Computed properties of Co2PdNi3As3 (Amm2)

This crystal was built from CoNiAs (P-62m) by replacing 33.3% of the Co by Pd in an ordered pattern.

Method
Structure relaxed by r2SCAN in our DFT code. Relaxed separately: the hybrid HSE06 (our DFT code), PBEsol (our DFT code) and the machine-learned potential PET-OMat-S.

Computing times, on virtual CPUs of a shared AMD EPYC server
Method | k-points | One run
r2SCAN (our DFT code) | 7×7×10 | 2.6 min on 1 CPU
PBEsol (our DFT code) | 7×7×10 | 1.7 min on 1 CPU
SCAN (VASP) | 7×7×10 | not given
TM (VASP) | 7×7×10 | not given
HSE06 (our DFT code) | 7×7×10 | 74 s on 12 CPUs
HSE12s (our DFT code) | 7×7×10 | 78 s on 12 CPUs
PET-OMat-S | n/a | under 1 s on 1 CPU
PBEsol+DMFT (w2dynamics) | 10×6×6 | not given
One run is the wall time to compute the 9-atom cell from scratch, at fixed geometry with those k-points, plus any analysis of its bands, orbitals and charges, which differs between methods. DMFT's k-points and times are for primitive cells, which can have fewer atoms, and one run covers its bands and all the iterations of its loop.

The properties listed below are for a state with no moment on Co or Ni. HSE06 tends to make a metal's bands too wide and its moments too large, so a GGA is often nearer to measurement. The density of states is a broadened average over interpolated bands, and can be 20% or more from the value at the Fermi level itself.

Structure
The crystal is orthorhombic (Amm2). Its primitive cell in fractional coordinates:
a, b, c = 6.053, 6.169, 3.45 Å; α, β, γ = 90°, 90°, 119.38°
Pd 0.3983 0 0
Co 0.6094 0.6121 0
Co 0.9972 0.3879 0
Ni 0.7306 0 0.5
Ni 0.2602 0.252 0.5
Ni 0.0082 0.748 0.5
As 0.9829 0 0
As 0.3286 0.6438 0.5
As 0.6848 0.3562 0.5

Properties
Property | r2SCAN | HSE06 | PBEsol | PET-OMat-S
Formation energy (eV/atom) | −0.168 | −0.198 | −0.264 | −0.209
Volume per atom (Å³) | 12.47 | 12.22 | 12.26 | 12.81
Bulk modulus (GPa) | n/a | n/a | 197 | 164
Density of states within 0.4 eV of E_F (states/eV per atom) | 0.41 | 0.21 | 0.48 | n/a
Shear modulus (GPa) | n/a | n/a | 55 | 45
Debye temperature from elasticity (K) | n/a | n/a | 353 | 321

It has no band gap in r2SCAN, and the states at the Fermi level are mainly Co d and Ni d. It has none in HSE06 or HSE12s either. Dynamical mean-field theory (PBEsol+DMFT in w2dynamics; U = 7.3 eV and J = 0.88 eV on Co d; U = 8.5 eV and J = 0.93 eV on Ni d; U = 5.1 eV and J = 0.7 eV on Pd d; a static U of 2 eV on As p) describes the paramagnet at 600 K. Such results depend on U and J, and some true Mott insulators stay metals. The paramagnet is a Fermi liquid. It has a mass enhancement of 1.4 and no large unscreened d moment.

Stability
At 0 K, r2SCAN finds no imaginary vibration at the zone centre. Its r2SCAN energy of mixing from CoNiAs and PdNiAs in the P-62m structure is −6 meV/atom.